Relaxed structures: SnGeBi2Te5

The Sn and Bi atoms of SnGeBi2Te5 were arranged in different patterns on the sites that they share. All patterns used one cell of 18 atoms with 6 of these sites, and the atoms and the lattice relaxed.

SnGeBi2Te5 (P1), relaxed in PBEsol (GPAW):
18
Lattice="6.7917 -3.051 -0.0041 -0.1257 3.0605 -6.8889 6.8669 9.3194 0.0518" pbc="T T T"
Bi 2.698 3.05 -5.367
Te 9.351 3.139 -5.429
Te 9.389 9.325 -5.401
Bi 9.527 6.184 -5.343
Sn 5.402 -0.03 -4.345
Sn 5.44 6.155 -4.317
Te 5.495 3.105 -4.138
Te 5.532 9.29 -4.11
Te 8.014 0.268 -2.621
Te 8.051 6.453 -2.593
Bi 3.916 3.066 -1.369
Te 4.184 -0.003 -1.281
Te 4.222 6.182 -1.253
Bi 10.746 6.2 -1.345
Ge 6.732 -0.138 -0.088
Te 0.075 0.08 -0.089
Te 6.905 3.214 -0.065
Ge 6.77 6.048 -0.06

SnGeBi2Te5 (P1), P1 order with 44% unlike pairs, relaxed in PBEsol (GPAW):
18
Lattice="6.8223 -3.105 -0.0065 -0.1235 3.1147 -6.8817 6.7978 9.2605 -0.048" pbc="T T T"
Te 9.338 3.116 -5.463
Te 9.329 9.248 -5.502
Bi 2.64 3.141 -5.381
Sn 9.522 6.229 -5.342
Bi 5.395 0.054 -4.367
Bi 5.448 6.27 -4.283
Te 5.51 3.098 -4.187
Te 5.501 9.293 -4.185
Te 8.065 5.952 -2.687
Te 1.236 2.815 -2.645
Sn 10.731 6.209 -1.396
Te 4.163 -0.008 -1.315
Bi 3.972 3.155 -1.332
Te 4.131 6.214 -1.329
Ge 6.69 6.295 -0.169
Te 6.858 9.162 -0.186
Ge 6.715 0.163 -0.148
Te 6.895 3.002 -0.116
